Relaxed structures: Ag3Cd

Biaxial strain was applied to Ag3Cd in the (100) plane. Positive strain is tensile. Indices refer to the conventional cell of the ordered crystal (Pnnm). On the hexagonal axes of the simpler crystal in which Ag and Cd aren't told apart, (100) is of the type {10-10}. The atoms and the rest of the lattice relaxed, so that the only stress is the imposed one.

Ag3Cd (Pnnm), -1% biaxial strain in the (100) plane, relaxed in PBEsol (VASP):
{"group": "Pnnm", "cell": {"a": 5.035, "b": 9.371, "c": 2.913}, "sites": [["Ag", "2a", 0, 0, 0], ["Ag", "4g", 0.1655, 0.249, 0.5], ["Cd", "2c", 0, 0.5, 0]]}

Ag3Cd (Pnnm), -0.5% biaxial strain in the (100) plane, relaxed in PBEsol (VASP):
{"group": "Pnnm", "cell": {"a": 5.007, "b": 9.418, "c": 2.928}, "sites": [["Ag", "2a", 0, 0, 0], ["Ag", "4g", 0.1625, 0.2489, 0.5], ["Cd", "2c", 0, 0.5, 0]]}

Ag3Cd (Pnnm), +0.5% biaxial strain in the (100) plane, relaxed in PBEsol (VASP):
{"group": "Pnnm", "cell": {"a": 4.956, "b": 9.513, "c": 2.957}, "sites": [["Ag", "2a", 0, 0, 0], ["Ag", "4g", 0.1562, 0.2487, 0.5], ["Cd", "2c", 0, 0.5, 0]]}

Ag3Cd (Pnnm), +1% biaxial strain in the (100) plane, relaxed in PBEsol (VASP):
{"group": "Pnnm", "cell": {"a": 4.932, "b": 9.56, "c": 2.972}, "sites": [["Ag", "2a", 0, 0, 0], ["Ag", "4g", 0.1528, 0.2486, 0.5], ["Cd", "2c", 0, 0.5, 0]]}

Ag3Cd (Pnnm), +1% biaxial strain in the (100) plane, other dimensions held, relaxed in PBEsol (VASP):
{"group": "Pnnm", "cell": {"a": 4.981, "b": 9.56, "c": 2.972}, "sites": [["Ag", "2a", 0, 0, 0], ["Ag", "4g", 0.1559, 0.2487, 0.5], ["Cd", "2c", 0, 0.5, 0]]}
